Relaxed structures: Al4ZrC4

Shear strain was applied to Al4ZrC4 between [11-20] and [0001]. The strain is the decrease of the right angle between them, in hundredths of a radian. Indices refer to the conventional cell of the ordered crystal (P-3m1). Only the atoms relaxed in the strained cells.

Al4ZrC4 (P-3m1), relaxed in r2SCAN:
{"group": "P-3m1", "cell": {"a": 3.34, "c": 21.992}, "sites": [["Al", "2c", 0, 0, 0.1662], ["Al", "2c", 0, 0, 0.3519], ["Al", "2d", "1/3", "2/3", 0.5452], ["Al", "2d", "1/3", "2/3", 0.7314], ["C", "1a", 0, 0, 0], ["C", "1b", 0, 0, 0.5], ["C", "2c", 0, 0, 0.2543], ["C", "2d", "1/3", "2/3", 0.6323], ["C", "2d", "1/3", "2/3", 0.8746], ["Zr", "2d", "1/3", "2/3", 0.0618]]}

Al4ZrC4 (P-3m1), +1.5% shear strain between [11-20] and [0001], relaxed in r2SCAN:
{"group": "P-1", "cell": {"a": 3.34, "b": 3.34, "c": 21.993, "alpha": 90.43, "beta": 90.43, "gamma": 120.0}, "sites": [["Al", "2i", 0.0043, 0.0043, 0.3519], ["Al", "2i", 0.0048, 0.005, 0.1662], ["Al", "2i", 0.3329, 0.6663, 0.7314], ["Al", "2i", 0.3332, 0.6666, 0.5452], ["C", "1a", 0, 0, 0], ["C", "1b", 0, 0, 0.5], ["C", "2i", 0.0003, 0.0004, 0.7457], ["C", "2i", 0.328, 0.6614, 0.6323], ["C", "2i", 0.3288, 0.6621, 0.8746], ["Zr", "2i", 0.3351, 0.6685, 0.0618]]}

Al4ZrC4 (P-3m1), +1.5% shear strain between [11-20] and [0001], relaxed in PBE:
{"group": "P-1", "cell": {"a": 3.353, "b": 3.353, "c": 22.088, "alpha": 90.43, "beta": 90.43, "gamma": 120.0}, "sites": [["Al", "2i", 0.0046, 0.0046, 0.3516], ["Al", "2i", 0.0053, 0.0054, 0.1651], ["Al", "2i", 0.3326, 0.6661, 0.7325], ["Al", "2i", 0.3332, 0.6667, 0.5454], ["C", "1a", 0, 0, 0], ["C", "1b", 0, 0, 0.5], ["C", "2i", 0.0001, 0.0002, 0.7466], ["C", "2i", 0.3276, 0.6611, 0.6327], ["C", "2i", 0.3287, 0.662, 0.8753], ["Zr", "2i", 0.3354, 0.6688, 0.0613]]}

Al4ZrC4 (P-3m1), +3% shear strain between [11-20] and [0001], relaxed in r2SCAN:
{"group": "P-1", "cell": {"a": 3.34, "b": 3.34, "c": 21.995, "alpha": 90.86, "beta": 90.86, "gamma": 119.99}, "sites": [["Al", "2i", 0.0087, 0.0087, 0.3519], ["Al", "2i", 0.0095, 0.0101, 0.1663], ["Al", "2i", 0.3323, 0.6661, 0.7313], ["Al", "2i", 0.3329, 0.6667, 0.5452], ["C", "1a", 0, 0, 0], ["C", "1b", 0, 0, 0.5], ["C", "2i", 0.0006, 0.0008, 0.7457], ["C", "2i", 0.3225, 0.6561, 0.6323], ["C", "2i", 0.3243, 0.6575, 0.8746], ["Zr", "2i", 0.3369, 0.6704, 0.0618]]}

Al4ZrC4 (P-3m1), +3% shear strain between [11-20] and [0001], relaxed in PBE:
{"group": "P-1", "cell": {"a": 3.353, "b": 3.353, "c": 22.089, "alpha": 90.86, "beta": 90.86, "gamma": 119.99}, "sites": [["Al", "2i", 0.0093, 0.0091, 0.3516], ["Al", "2i", 0.0104, 0.011, 0.1651], ["Al", "2i", 0.3317, 0.6656, 0.7325], ["Al", "2i", 0.333, 0.6668, 0.5454], ["C", "1a", 0, 0, 0], ["C", "1b", 0, 0, 0.5], ["C", "2i", 0.0001, 0.0004, 0.7466], ["C", "2i", 0.3218, 0.6555, 0.6327], ["C", "2i", 0.324, 0.6572, 0.8753], ["Zr", "2i", 0.3375, 0.671, 0.0613]]}

Al4ZrC4 (P-3m1), +4.5% shear strain between [11-20] and [0001], relaxed in r2SCAN:
{"group": "P-1", "cell": {"a": 3.34, "b": 3.34, "c": 21.998, "alpha": 91.29, "beta": 91.29, "gamma": 119.99}, "sites": [["Al", "2i", 0.0132, 0.0131, 0.3519], ["Al", "2i", 0.0141, 0.0154, 0.1663], ["Al", "2i", 0.3315, 0.6659, 0.7313], ["Al", "2i", 0.3325, 0.6668, 0.5453], ["C", "1a", 0, 0, 0], ["C", "1b", 0, 0, 0.5], ["C", "2i", 0.0008, 0.0013, 0.7458], ["C", "2i", 0.3168, 0.6509, 0.6323], ["C", "2i", 0.3198, 0.6529, 0.8746], ["Zr", "2i", 0.3386, 0.6723, 0.0618]]}

Al4ZrC4 (P-3m1), +4.5% shear strain between [11-20] and [0001], relaxed in PBE:
{"group": "P-1", "cell": {"a": 3.353, "b": 3.353, "c": 22.093, "alpha": 91.29, "beta": 91.29, "gamma": 119.99}, "sites": [["Al", "2i", 0.0141, 0.0137, 0.3515], ["Al", "2i", 0.0155, 0.0167, 0.1652], ["Al", "2i", 0.3306, 0.6652, 0.7325], ["Al", "2i", 0.3327, 0.6671, 0.5454], ["C", "1a", 0, 0, 0], ["C", "1b", 0, 0, 0.5], ["C", "2i", 0.0001, 0.9992, 0.2534], ["C", "2i", 0.3157, 0.65, 0.6327], ["C", "2i", 0.3193, 0.6524, 0.8752], ["Zr", "2i", 0.3396, 0.6732, 0.0613]]}
